Crystal record: Pt3Cu3Al2 (R-3m)

Pt3Cu3Al2 was modelled from Ag3Cu3Al2 (R-3m; itself made from Cu3Al by substitution) by replacing Ag by Pt.

How was it computed?
The geometry is from PBEsol (420 eV cutoff) under symmetry constraints. Values from the machine-learned potential PET-OMat-S follow a separate relaxation.

Computing times, on virtual CPUs of a shared Intel Xeon (Granite Rapids) server
Method | k-points | One run
PBEsol | 10×10×10 | 2 min on 1 CPU
r2SCAN | 10×10×10 | 2.5 min on 1 CPU
PET-OMat-S | n/a | under 1 s on 1 CPU
One run is the wall time to compute the 8-atom cell from scratch, at fixed geometry with those k-points, plus any analysis of its bands, orbitals and charges, which differs between methods.

A machine-learned potential finds that this structure, once disturbed, distorts and gains at least 26 meV per atom. The density of states is a broadened average over interpolated bands, and can be 20% or more from the value at the Fermi level itself.

Where are the atoms?
The crystal is trigonal (R-3m). Its primitive cell in POSCAR format:
Pt3Cu3Al2
1.0
2.0768 3.5971 0
-2.0768 3.5971 0
0 -2.3981 7.1529
Al Cu Pt
2 3 3
Direct
0.2473 0.2473 0.7419
0.7527 0.7527 0.2581
0 0 0
0.1179 0.1179 0.3537
0.8821 0.8821 0.6463
0.6262 0.6262 0.8785
0.3738 0.3738 0.1215
0.5 0.5 0.5

What does the calculation predict?
Property | Method and value
Formation energy (eV/atom) | PBEsol gives −0.500, PET-OMat-S gives −0.502
Volume per atom (Å³) | PBEsol gives 13.36, PET-OMat-S gives 13.86
Density of states at E_F (states/eV per atom) | PBEsol gives 0.30

It has no band gap in PBEsol.

What is known of its stability?
At 0 K, PET-OMat-S finds almost no stiffness against one strain.